Relaxed structures: Y2IrNi

In Y2IrNi, one Y atom in 16 was replaced by Ca, Zr or Hf. All runs used one cell of 32 atoms, in which the atoms and the lattice relaxed.

Ca substituting for Y in Y2IrNi (Fm-3m), 1 in 16, relaxed in r2SCAN:
{"group": "F-43m", "cell": {"a": 13.58}, "sites": [["Ca", "4a", 0, 0, 0], ["Ir", "16e", 0.1248, 0.1248, 0.3752], ["Ir", "16e", 0.1274, 0.1274, 0.8726], ["Ni", "16e", 0.1235, 0.1235, 0.6235], ["Ni", "16e", 0.1286, 0.1286, 0.1286], ["Y", "4b", 0, 0, 0.5], ["Y", "4c", 0.25, 0.25, 0.25], ["Y", "4d", 0.25, 0.25, 0.75], ["Y", "24f", 0, 0, 0.2478], ["Y", "24g", 0.0004, 0.25, 0.75]]}

Ca substituting for Y in Y2IrNi (Fm-3m), 1 in 16, relaxed in PBEsol:
{"group": "F-43m", "cell": {"a": 13.451}, "sites": [["Ca", "4a", 0, 0, 0], ["Ir", "16e", 0.1248, 0.1248, 0.3752], ["Ir", "16e", 0.1275, 0.1275, 0.8725], ["Ni", "16e", 0.1235, 0.1235, 0.6235], ["Ni", "16e", 0.1288, 0.1288, 0.1288], ["Y", "4b", 0, 0, 0.5], ["Y", "4c", 0.25, 0.25, 0.25], ["Y", "4d", 0.25, 0.25, 0.75], ["Y", "24f", 0, 0, 0.2477], ["Y", "24g", 0.0004, 0.25, 0.75]]}

Zr substituting for Y in Y2IrNi (Fm-3m), 1 in 16, relaxed in r2SCAN:
{"group": "F-43m", "cell": {"a": 13.551}, "sites": [["Ir", "16e", 0.1208, 0.1208, 0.8792], ["Ir", "16e", 0.1252, 0.1252, 0.3748], ["Ni", "16e", 0.1162, 0.1162, 0.1162], ["Ni", "16e", 0.1267, 0.1267, 0.6267], ["Y", "4b", 0, 0, 0.5], ["Y", "4c", 0.25, 0.25, 0.25], ["Y", "4d", 0.25, 0.25, 0.75], ["Y", "24f", 0, 0, 0.2503], ["Y", "24g", 0.0004, 0.25, 0.25], ["Zr", "4a", 0, 0, 0]]}

Zr substituting for Y in Y2IrNi (Fm-3m), 1 in 16, relaxed in PBEsol:
{"group": "F-43m", "cell": {"a": 13.425}, "sites": [["Ir", "16e", 0.1208, 0.1208, 0.8792], ["Ir", "16e", 0.1252, 0.1252, 0.3748], ["Ni", "16e", 0.1164, 0.1164, 0.1164], ["Ni", "16e", 0.1267, 0.1267, 0.6267], ["Y", "4b", 0, 0, 0.5], ["Y", "4c", 0.25, 0.25, 0.25], ["Y", "4d", 0.25, 0.25, 0.75], ["Y", "24f", 0, 0, 0.2504], ["Y", "24g", 0.0004, 0.25, 0.25], ["Zr", "4a", 0, 0, 0]]}

Hf substituting for Y in Y2IrNi (Fm-3m), 1 in 16, relaxed in r2SCAN:
{"group": "F-43m", "cell": {"a": 13.543}, "sites": [["Hf", "4a", 0, 0, 0], ["Ir", "16e", 0.1202, 0.1202, 0.8798], ["Ir", "16e", 0.1252, 0.1252, 0.3748], ["Ni", "16e", 0.1152, 0.1152, 0.1152], ["Ni", "16e", 0.1266, 0.1266, 0.6266], ["Y", "4b", 0, 0, 0.5], ["Y", "4c", 0.25, 0.25, 0.25], ["Y", "4d", 0.25, 0.25, 0.75], ["Y", "24f", 0, 0, 0.2499], ["Y", "24g", 0.0004, 0.25, 0.25]]}

Hf substituting for Y in Y2IrNi (Fm-3m), 1 in 16, relaxed in PBEsol:
{"group": "F-43m", "cell": {"a": 13.418}, "sites": [["Hf", "4a", 0, 0, 0], ["Ir", "16e", 0.1204, 0.1204, 0.8796], ["Ir", "16e", 0.1253, 0.1253, 0.3747], ["Ni", "16e", 0.1157, 0.1157, 0.1157], ["Ni", "16e", 0.1267, 0.1267, 0.6267], ["Y", "4b", 0, 0, 0.5], ["Y", "4c", 0.25, 0.25, 0.25], ["Y", "4d", 0.25, 0.25, 0.75], ["Y", "24f", 0, 0, 0.2501], ["Y", "24g", 0.0004, 0.25, 0.25]]}
